Relaxed structures: Cu2ZrS3

In a sheet of Cu2ZrS3, one S atom in 18 (next to 2 Cu and 2 Zr) was replaced by As, Se or I. All runs used one cell of 36 atoms, in which the atoms and the in-plane lattice relaxed.

As substituting for S (next to 2 Cu and 2 Zr) in a sheet of Cu2ZrS3, 1 in 18, relaxed in r2SCAN:
36
Lattice="0 -11.0169 0 10.9288 0 0 0 0 16.1235" pbc="T T F"
As 0.911 -1.104 6.386
S 2.745 -4.764 6.495
S 6.375 -4.797 6.481
S 10.005 -4.764 6.495
S 0.911 -8.351 6.644
S 4.552 -8.392 6.663
S 8.198 -8.392 6.663
S 4.621 -1.182 6.669
S 8.129 -1.182 6.669
Cu 0.911 -3.431 7.058
Cu 4.58 -3.456 7.181
Cu 8.171 -3.456 7.181
Zr 0.911 -6.212 7.754
Zr 4.552 -6.238 7.764
Zr 8.199 -6.238 7.764
Cu 0.911 -10.285 8.006
Cu 4.562 -10.285 8.08
Cu 8.188 -10.285 8.08
Cu 2.722 -8.458 8.081
Cu 6.375 -8.465 8.08
Cu 10.028 -8.458 8.081
Zr 2.678 -1.479 8.301
Zr 10.072 -1.479 8.301
Zr 6.375 -1.501 8.461
Cu 2.716 -4.266 8.984
Cu 6.375 -4.311 9.044
Cu 10.034 -4.266 8.984
S 2.72 -10.343 9.458
S 6.375 -10.33 9.514
S 10.03 -10.343 9.458
S 2.729 -6.55 9.501
S 6.375 -6.578 9.505
S 10.022 -6.55 9.501
S 0.911 -2.969 9.644
S 4.556 -3.014 9.645
S 8.194 -3.014 9.645

As substituting for S (next to 2 Cu and 2 Zr) in a sheet of Cu2ZrS3, 1 in 18, relaxed in PBEsol:
36
Lattice="0 -10.8645 0 10.8043 0 0 0 0 16.1235" pbc="T T F"
As 0.9 -1.079 6.384
S 2.713 -4.689 6.497
S 6.303 -4.716 6.486
S 9.892 -4.689 6.497
S 0.9 -8.26 6.634
S 4.501 -8.293 6.652
S 8.104 -8.293 6.652
S 4.566 -1.153 6.653
S 8.039 -1.153 6.653
Cu 0.9 -3.387 7.114
Cu 4.522 -3.398 7.201
Cu 8.083 -3.398 7.201
Zr 4.499 -6.152 7.771
Zr 8.106 -6.152 7.771
Zr 0.9 -6.133 7.761
Cu 0.9 -10.141 8.024
Cu 4.509 -10.152 8.075
Cu 8.096 -10.152 8.075
Cu 2.693 -8.331 8.081
Cu 6.303 -8.335 8.078
Cu 9.912 -8.331 8.081
Zr 2.654 -1.459 8.305
Zr 9.951 -1.459 8.305
Zr 6.303 -1.477 8.448
Cu 6.303 -4.254 8.99
Cu 2.689 -4.219 8.952
Cu 9.916 -4.219 8.952
S 2.693 -10.185 9.473
S 6.303 -10.168 9.517
S 9.912 -10.185 9.473
S 2.697 -6.473 9.512
S 6.303 -6.495 9.516
S 9.908 -6.473 9.512
S 4.501 -2.976 9.643
S 8.104 -2.976 9.643
S 0.9 -2.943 9.642

Se substituting for S (next to 2 Cu and 2 Zr) in a sheet of Cu2ZrS3, 1 in 18, relaxed in r2SCAN:
36
Lattice="0 -10.9961 0 10.9874 0 0 0 0 16.1235" pbc="T T F"
Se 0.916 -1.139 6.439
S 2.752 -4.761 6.494
S 6.409 -4.756 6.49
S 10.067 -4.761 6.494
S 4.599 -1.174 6.632
S 8.22 -1.174 6.632
S 0.916 -8.352 6.667
S 4.578 -8.364 6.665
S 8.24 -8.364 6.665
Cu 4.583 -3.45 7.135
Cu 8.236 -3.45 7.135
Cu 0.916 -3.468 7.167
Zr 0.916 -6.236 7.771
Zr 4.579 -6.239 7.759
Zr 8.24 -6.239 7.759
Cu 0.916 -10.267 8.037
Cu 4.583 -10.278 8.033
Cu 8.236 -10.278 8.033
Cu 2.749 -8.428 8.108
Cu 6.409 -8.429 8.108
Cu 10.07 -8.428 8.108
Zr 2.759 -1.476 8.361
Zr 6.409 -1.475 8.389
Zr 10.059 -1.476 8.361
Cu 2.758 -4.266 8.986
Cu 6.409 -4.263 8.984
Cu 10.06 -4.266 8.986
S 2.748 -10.353 9.468
S 10.071 -10.353 9.468
S 6.409 -10.344 9.48
S 2.751 -6.539 9.508
S 6.409 -6.537 9.503
S 10.067 -6.539 9.508
S 0.916 -2.954 9.605
S 4.576 -2.962 9.641
S 8.242 -2.962 9.641

Se substituting for S (next to 2 Cu and 2 Zr) in a sheet of Cu2ZrS3, 1 in 18, relaxed in PBEsol:
36
Lattice="0 -10.8407 0 10.8715 0 0 0 0 16.1235" pbc="T T F"
Se 0.906 -1.109 6.432
S 2.722 -4.684 6.498
S 6.342 -4.68 6.495
S 9.961 -4.684 6.498
S 4.548 -1.146 6.621
S 8.135 -1.146 6.621
S 0.906 -8.251 6.657
S 4.53 -8.262 6.655
S 8.153 -8.262 6.655
Cu 0.906 -3.41 7.186
Cu 4.534 -3.393 7.167
Cu 8.149 -3.393 7.167
Zr 0.906 -6.147 7.779
Zr 4.531 -6.149 7.769
Zr 8.153 -6.149 7.769
Cu 0.906 -10.125 8.05
Cu 4.534 -10.14 8.042
Cu 8.15 -10.14 8.042
Cu 2.72 -8.303 8.098
Cu 6.342 -8.304 8.097
Cu 9.963 -8.303 8.098
Zr 2.729 -1.457 8.354
Zr 6.342 -1.456 8.378
Zr 9.955 -1.457 8.354
Cu 2.726 -4.214 8.957
Cu 6.342 -4.212 8.957
Cu 9.958 -4.214 8.957
S 2.72 -10.19 9.478
S 6.342 -10.181 9.487
S 9.963 -10.19 9.478
S 2.722 -6.458 9.518
S 6.342 -6.457 9.514
S 9.961 -6.458 9.518
S 0.906 -2.921 9.605
S 4.528 -2.93 9.636
S 8.156 -2.93 9.636

I substituting for S (next to 2 Cu and 2 Zr) in a sheet of Cu2ZrS3, 1 in 18, relaxed in r2SCAN:
36
Lattice="0 -11.0533 0 10.9439 0 0 0 0 16.1235" pbc="T T F"
I 0.912 -1.105 6.161
S 2.741 -4.803 6.479
S 6.384 -4.771 6.484
S 10.026 -4.803 6.479
S 4.563 -8.404 6.648
S 8.205 -8.404 6.648
S 4.598 -1.194 6.638
S 8.17 -1.194 6.638
S 0.912 -8.398 6.694
Cu 4.561 -3.469 7.093
Cu 8.207 -3.469 7.093
Cu 0.912 -3.537 7.225
Zr 4.568 -6.271 7.735
Zr 8.2 -6.271 7.735
Zr 0.912 -6.28 7.792
Cu 4.581 -10.323 8.002
Cu 8.187 -10.323 8.002
Cu 2.763 -8.463 8.114
Cu 6.384 -8.461 8.111
Cu 10.005 -8.463 8.114
Cu 0.912 -10.25 8.163
Zr 2.841 -1.504 8.439
Zr 6.384 -1.477 8.446
Zr 9.926 -1.504 8.439
Cu 2.801 -4.304 8.992
Cu 6.384 -4.269 8.962
Cu 9.967 -4.304 8.992
S 2.771 -10.404 9.473
S 6.384 -10.368 9.479
S 9.997 -10.404 9.473
S 2.757 -6.573 9.509
S 6.384 -6.555 9.489
S 10.011 -6.573 9.509
S 0.912 -2.996 9.538
S 4.56 -2.987 9.716
S 8.208 -2.987 9.716

I substituting for S (next to 2 Cu and 2 Zr) in a sheet of Cu2ZrS3, 1 in 18, relaxed in PBEsol:
36
Lattice="0 -10.9007 0 10.8206 0 0 0 0 16.1235" pbc="T T F"
I 0.902 -1.073 6.182
S 2.71 -4.722 6.486
S 6.312 -4.695 6.486
S 9.914 -4.722 6.486
S 4.512 -8.305 6.637
S 8.113 -8.305 6.637
S 4.54 -1.166 6.625
S 8.084 -1.166 6.625
S 0.902 -8.298 6.682
Cu 4.514 -3.414 7.146
Cu 8.11 -3.414 7.146
Cu 0.902 -3.469 7.236
Zr 4.517 -6.184 7.744
Zr 8.107 -6.184 7.744
Zr 0.902 -6.191 7.798
Cu 4.527 -10.188 8.006
Cu 8.097 -10.188 8.006
Cu 2.729 -8.341 8.104
Cu 6.312 -8.34 8.1
Cu 9.895 -8.341 8.104
Cu 0.902 -10.127 8.152
Zr 2.799 -1.483 8.428
Zr 6.312 -1.459 8.427
Zr 9.825 -1.483 8.428
Cu 6.312 -4.224 8.941
Cu 2.754 -4.254 8.962
Cu 9.87 -4.254 8.962
S 2.741 -10.242 9.48
S 6.312 -10.211 9.482
S 9.883 -10.242 9.48
S 2.727 -6.495 9.52
S 6.312 -6.478 9.502
S 9.897 -6.495 9.52
S 0.902 -2.962 9.553
S 4.508 -2.955 9.701
S 8.116 -2.955 9.701

I substituting for S (next to 2 Cu and 2 Zr) in a sheet of Cu2ZrS3, 1 in 18, relaxed in r2SCAN+D3(BJ):
36
Lattice="0 -10.9858 0 10.8927 0 0 0 0 16.1235" pbc="T T F"
I 0.908 -1.087 6.165
S 2.727 -4.77 6.472
S 9.982 -4.77 6.472
S 6.354 -4.738 6.476
S 4.541 -8.362 6.63
S 8.167 -8.362 6.63
S 4.574 -1.177 6.64
S 8.134 -1.177 6.64
S 0.908 -8.353 6.678
Cu 4.538 -3.443 7.089
Cu 8.17 -3.443 7.089
Cu 0.908 -3.506 7.228
Zr 4.546 -6.235 7.727
Zr 8.162 -6.235 7.727
Zr 0.908 -6.242 7.787
Cu 4.559 -10.255 8.009
Cu 8.15 -10.255 8.009
Cu 2.749 -8.417 8.106
Cu 6.354 -8.414 8.103
Cu 9.959 -8.417 8.106
Cu 0.908 -10.19 8.163
Zr 2.825 -1.493 8.445
Zr 6.354 -1.467 8.449
Zr 9.883 -1.493 8.445
Cu 2.789 -4.284 8.999
Cu 9.919 -4.284 8.999
Cu 6.354 -4.248 8.964
S 2.757 -10.333 9.49
S 6.354 -10.297 9.494
S 9.951 -10.333 9.49
S 2.745 -6.544 9.509
S 6.354 -6.524 9.487
S 9.963 -6.544 9.509
S 0.908 -2.983 9.547
S 4.54 -2.969 9.725
S 8.168 -2.969 9.725
